Relaxed structures: TaMo3

In TaMo3, every Mo atom was replaced by Nb or W. Each began in the structure of TaMo3, and the atoms and the lattice relaxed within its symmetry.

TaNb3 (P4/mmm), relaxed in r2SCAN:
{"group": "P4/mmm", "cell": {"a": 3.302, "c": 6.614}, "sites": [["Nb", "1b", 0, 0, 0.5], ["Nb", "2h", 0.5, 0.5, 0.251], ["Ta", "1a", 0, 0, 0]]}

TaW3 (P4/mmm), relaxed in PBEsol:
{"group": "P4/mmm", "cell": {"a": 3.178, "c": 6.37}, "sites": [["Ta", "1a", 0, 0, 0], ["W", "1b", 0, 0, 0.5], ["W", "2h", 0.5, 0.5, 0.2547]]}

TaNb3 (P4/mmm), held on the lattice of TaMo3, relaxed in PBEsol:
{"group": "P4/mmm", "cell": {"a": 3.162, "c": 6.332}, "sites": [["Nb", "1b", 0, 0, 0.5], ["Nb", "2h", 0.5, 0.5, 0.2518], ["Ta", "1a", 0, 0, 0]]}
